Crystal record: MoSn2S6 (C2/m)

The starting structure is that of SnS2 (P-3m1), with 1/3 of the Sn replaced by Mo in one ordered arrangement.

VASP relaxed the cell in rev-vdW-DF2, with PBE PAW potentials (S, Mo_sv, Sn_d), a 450 eV cutoff, Gaussian smearing of 0.1 eV. That geometry also served for r2SCAN+rVV10 (VASP) and the hybrid HSE03 (VASP).

Computing times, on virtual CPUs of a shared Intel Xeon server
Method | k-points | One run
rev-vdW-DF2 (VASP) | 9×9×4 | 2.6 min on 12 CPUs
r2SCAN+rVV10 (VASP) | 9×9×4 | 11 min on 12 CPUs
HSE03 (VASP) | 5×5×2 | 33 min on 16 CPUs
One run is the wall time to compute the 9-atom cell from scratch, at fixed geometry with those k-points, plus any analysis of its bands, orbitals and charges, which differs between methods.

The formation energy's elemental references include the S8 molecule. The density of states is a broadened average over interpolated bands, and can be 20% or more from the value at the Fermi level itself. The spins were started parallel, and another order may lie lower.

The crystal is monoclinic (C2/m). Its primitive cell in POSCAR format:
MoSn2S6
1.0
0 -3.5309 0
-6.5062 1.7654 -0.339
2.0683 0 -8.3222
S Mo Sn
6 1 2
Direct
0.978 0.956 0.2157
0.6833 0.3665 0.1386
0.6345 0.2691 0.5173
0.3655 0.7309 0.4827
0.3167 0.6335 0.8614
0.022 0.044 0.7843
0 0 0.5
0.3277 0.6553 0.1713
0.6723 0.3447 0.8287

Property | Method and value
Formation energy (eV/atom) | rev-vdW-DF2 gives −0.509
Spin moment per atom (μB) | rev-vdW-DF2 gives 0.08, r2SCAN+rVV10 gives 0.17, HSE03 gives 0.22
Volume per atom (Å³) | rev-vdW-DF2 gives 21.52
Density of states at E_F (states/eV per atom) | rev-vdW-DF2 gives 0.45, r2SCAN+rVV10 gives 0.29

It has no band gap in rev-vdW-DF2, and the states at the Fermi level are mainly Mo d and S p. Local-orbital vdW-DF in the program SIESTA disagrees on the volume per atom, giving 24.36 Å³.